Relaxed structures: Al2B4N3P3

Biaxial strain was applied to Al2B4N3P3 in the (001) plane. Positive strain is tensile. Indices refer to the conventional cell of the ordered crystal (Cm). The atoms and the rest of the lattice relaxed, so that the only stress is the imposed one.

Al2B4N3P3 (Cm), unstable to distortion according to a learned potential, relaxed in PBE+D3(BJ) (VASP):
{"group": "Cm", "cell": {"a": 14.044, "b": 2.873, "c": 8.769, "beta": 120.28}, "sites": [["Al", "2a", 0.0409, 0.5, 0.4282], ["Al", "2a", 0.3432, 0, 0.577], ["B", "2a", 0.0968, 0, 0.8726], ["B", "2a", 0.2382, 0.5, 0.2533], ["B", "2a", 0.305, 0, 0.8279], ["B", "2a", 0.4311, 0.5, 0.1019], ["N", "2a", 0.0043, 0, 0.2852], ["N", "2a", 0.2645, 0, 0.3308], ["N", "2a", 0.3916, 0, 0.0082], ["P", "2a", 0.1507, 0.5, 0.0067], ["P", "2a", 0.2373, 0.5, 0.6769], ["P", "2a", 0.4962, 0.5, 0.6314]]}

Al2B4N3P3 (Cm), -1% biaxial strain in the (001) plane, relaxed in PBE+D3(BJ) (VASP):
{"group": "Cm", "cell": {"a": 13.889, "b": 2.844, "c": 8.751, "beta": 119.74}, "sites": [["Al", "2a", 0.0404, 0.5, 0.4272], ["Al", "2a", 0.3426, 0, 0.5767], ["B", "2a", 0.0981, 0, 0.8724], ["B", "2a", 0.2389, 0.5, 0.2534], ["B", "2a", 0.3039, 0, 0.829], ["B", "2a", 0.4311, 0.5, 0.1011], ["N", "2a", 0.0043, 0, 0.2836], ["N", "2a", 0.2655, 0, 0.3312], ["N", "2a", 0.3915, 0, 0.0077], ["P", "2a", 0.1505, 0.5, 0.0078], ["P", "2a", 0.2362, 0.5, 0.6774], ["P", "2a", 0.4971, 0.5, 0.6325]]}

Al2B4N3P3 (Cm), -2% biaxial strain in the (001) plane, relaxed in PBE+D3(BJ) (VASP):
{"group": "Cm", "cell": {"a": 13.745, "b": 2.815, "c": 8.72, "beta": 119.1}, "sites": [["Al", "2a", 0.0402, 0.5, 0.4262], ["Al", "2a", 0.3422, 0, 0.5766], ["B", "2a", 0.0998, 0, 0.872], ["B", "2a", 0.2399, 0.5, 0.2536], ["B", "2a", 0.3021, 0, 0.8304], ["B", "2a", 0.4309, 0.5, 0.1002], ["N", "2a", 0.0048, 0, 0.2818], ["N", "2a", 0.2672, 0, 0.3317], ["N", "2a", 0.3908, 0, 0.0072], ["P", "2a", 0.1495, 0.5, 0.009], ["P", "2a", 0.2349, 0.5, 0.6778], ["P", "2a", 0.498, 0.5, 0.6335]]}

Al2B4N3P3 (Cm), -3% biaxial strain in the (001) plane, relaxed in PBE+D3(BJ) (VASP):
{"group": "Cm", "cell": {"a": 13.603, "b": 2.787, "c": 8.666, "beta": 118.29}, "sites": [["Al", "2a", 0.0401, 0.5, 0.4245], ["Al", "2a", 0.3422, 0, 0.5772], ["B", "2a", 0.1033, 0, 0.8718], ["B", "2a", 0.2416, 0.5, 0.2541], ["B", "2a", 0.2984, 0, 0.8321], ["B", "2a", 0.4302, 0.5, 0.0986], ["N", "2a", 0.0054, 0, 0.279], ["N", "2a", 0.2697, 0, 0.3328], ["N", "2a", 0.3892, 0, 0.0061], ["P", "2a", 0.1476, 0.5, 0.011], ["P", "2a", 0.233, 0.5, 0.6775], ["P", "2a", 0.4993, 0.5, 0.6354]]}

Al2B4N3P3 (Cm), -3% biaxial strain in the (001) plane, other dimensions held, relaxed in PBE+D3(BJ) (VASP):
{"group": "Cm", "cell": {"a": 13.624, "b": 2.787, "c": 8.702, "beta": 119.53}, "sites": [["Al", "2a", 0.0378, 0.5, 0.4254], ["Al", "2a", 0.3414, 0, 0.5794], ["B", "2a", 0.1051, 0, 0.8708], ["B", "2a", 0.2414, 0.5, 0.2554], ["B", "2a", 0.2984, 0, 0.8305], ["B", "2a", 0.4315, 0.5, 0.0984], ["N", "2a", 0.0052, 0, 0.2809], ["N", "2a", 0.2685, 0, 0.3341], ["N", "2a", 0.3912, 0, 0.0054], ["P", "2a", 0.15, 0.5, 0.0103], ["P", "2a", 0.2317, 0.5, 0.6756], ["P", "2a", 0.4977, 0.5, 0.6338]]}
